Relaxed structures: CuCNS

In CuCNS, one Cu atom in 8 was replaced by Na or Ta. All runs used one cell of 32 atoms, in which the atoms and the lattice relaxed.

Na substituting for Cu in CuCNS (P63mc), 1 in 8, relaxed in r2SCAN:
{"group": "P3m1", "cell": {"a": 7.729, "c": 11.04}, "sites": [["C", "1a", 0, 0, 0.6859], ["C", "1c", "2/3", "1/3", 0.2255], ["C", "3d", 0.181, 0.362, 0.2245], ["C", "3d", 0.5026, 0.0053, 0.7249], ["Cu", "1c", "2/3", "1/3", 0.5029], ["Cu", "3d", 0.175, 0.3501, 0.5007], ["Cu", "3d", 0.5038, 0.0076, 0.0017], ["N", "1a", 0, 0, 0.7911], ["N", "1c", "2/3", "1/3", 0.3311], ["N", "3d", 0.1813, 0.3627, 0.33], ["N", "3d", 0.5043, 0.0085, 0.8305], ["Na", "1a", 0, 0, 0.9884], ["S", "1a", 0, 0, 0.5363], ["S", "1c", "2/3", "1/3", 0.0742], ["S", "3d", 0.1817, 0.3634, 0.075], ["S", "3d", 0.5008, 0.0016, 0.5739]]}

Na substituting for Cu in CuCNS (P63mc), 1 in 8, relaxed in PBEsol:
{"group": "P3m1", "cell": {"a": 7.674, "c": 10.979}, "sites": [["C", "1a", 0, 0, 0.688], ["C", "1c", "2/3", "1/3", 0.2249], ["C", "3d", 0.1815, 0.363, 0.2244], ["C", "3d", 0.5029, 0.0057, 0.7241], ["Cu", "1c", "2/3", "1/3", 0.5026], ["Cu", "3d", 0.1739, 0.3478, 0.501], ["Cu", "3d", 0.5042, 0.0084, 0.0012], ["N", "1a", 0, 0, 0.7944], ["N", "1c", "2/3", "1/3", 0.3317], ["N", "3d", 0.1807, 0.3614, 0.3312], ["N", "3d", 0.5045, 0.009, 0.8309], ["Na", "1a", 0, 0, 0.9922], ["S", "1a", 0, 0, 0.5372], ["S", "1c", "2/3", "1/3", 0.0723], ["S", "3d", 0.1835, 0.3669, 0.0739], ["S", "3d", 0.5008, 0.0015, 0.5719]]}

Na substituting for Cu in CuCNS (P63mc), 1 in 8, relaxed in r2SCAN+D3(BJ):
{"group": "P3m1", "cell": {"a": 7.637, "c": 11.044}, "sites": [["C", "1a", 0, 0, 0.683], ["C", "1c", "2/3", "1/3", 0.2265], ["C", "3d", 0.1807, 0.3615, 0.2248], ["C", "3d", 0.5025, 0.0051, 0.7257], ["Cu", "1c", "2/3", "1/3", 0.5032], ["Cu", "3d", 0.1758, 0.3517, 0.5003], ["Cu", "3d", 0.5038, 0.0077, 0.0018], ["N", "1a", 0, 0, 0.7882], ["N", "1c", "2/3", "1/3", 0.332], ["N", "3d", 0.182, 0.364, 0.3301], ["N", "3d", 0.5042, 0.0083, 0.8312], ["Na", "1a", 0, 0, 0.9838], ["S", "1a", 0, 0, 0.5337], ["S", "1c", "2/3", "1/3", 0.0755], ["S", "3d", 0.1805, 0.361, 0.0756], ["S", "3d", 0.5009, 0.0018, 0.575]]}

Ta substituting for Cu in CuCNS (P63mc), 1 in 8, spin-polarized, relaxed in r2SCAN:
{"group": "P3m1", "cell": {"a": 7.527, "c": 11.09}, "sites": [["C", "1a", 0, 0, 0.7179], ["C", "1c", "2/3", "1/3", 0.2173], ["C", "3d", 0.2053, 0.4106, 0.2334], ["C", "3d", 0.5048, 0.0095, 0.7177], ["Cu", "1c", "2/3", "1/3", 0.492], ["Cu", "3d", 0.0047, 0.5023, 0.9936], ["Cu", "3d", 0.1673, 0.3347, 0.5008], ["N", "1a", 0, 0, 0.8246], ["N", "1c", "2/3", "1/3", 0.3223], ["N", "3d", 0.1731, 0.3463, 0.3319], ["N", "3d", 0.5065, 0.0129, 0.8227], ["S", "1a", 0, 0, 0.5705], ["S", "1c", "2/3", "1/3", 0.0674], ["S", "3d", 0.172, 0.344, 0.0654], ["S", "3d", 0.5015, 0.003, 0.568], ["Ta", "1a", 0, 0, 0.0063]]}

Ta substituting for Cu in CuCNS (P63mc), 1 in 8, spin-polarized, relaxed in PBEsol:
{"group": "P3m1", "cell": {"a": 7.482, "c": 10.955}, "sites": [["C", "1a", 0, 0, 0.7266], ["C", "1c", "2/3", "1/3", 0.216], ["C", "3d", 0.2059, 0.4118, 0.2296], ["C", "3d", 0.5047, 0.0094, 0.716], ["Cu", "1c", "2/3", "1/3", 0.4928], ["Cu", "3d", 0.002, 0.501, 0.9932], ["Cu", "3d", 0.1649, 0.3298, 0.5002], ["N", "1a", 0, 0, 0.8356], ["N", "1c", "2/3", "1/3", 0.3229], ["N", "3d", 0.1752, 0.3503, 0.331], ["N", "3d", 0.506, 0.012, 0.8229], ["S", "1a", 0, 0, 0.5759], ["S", "1c", "2/3", "1/3", 0.064], ["S", "3d", 0.1754, 0.3509, 0.0655], ["S", "3d", 0.5012, 0.0024, 0.5644], ["Ta", "1a", 0, 0, 0.0173]]}

Ta substituting for Cu in CuCNS (P63mc), 1 in 8, spin-polarized, relaxed in r2SCAN+D3(BJ):
{"group": "P3m1", "cell": {"a": 7.458, "c": 11.078}, "sites": [["C", "1a", 0, 0, 0.7187], ["C", "1c", "2/3", "1/3", 0.2171], ["C", "3d", 0.2067, 0.4134, 0.2341], ["C", "3d", 0.5048, 0.0096, 0.7174], ["Cu", "1c", "2/3", "1/3", 0.4914], ["Cu", "3d", 0.0037, 0.5018, 0.993], ["Cu", "3d", 0.1669, 0.3337, 0.5005], ["N", "1a", 0, 0, 0.8254], ["N", "1c", "2/3", "1/3", 0.3221], ["N", "3d", 0.1725, 0.345, 0.332], ["N", "3d", 0.5066, 0.0131, 0.8225], ["S", "1a", 0, 0, 0.5714], ["S", "1c", "2/3", "1/3", 0.0673], ["S", "3d", 0.1728, 0.3455, 0.0658], ["S", "3d", 0.5015, 0.003, 0.5678], ["Ta", "1a", 0, 0, 0.007]]}
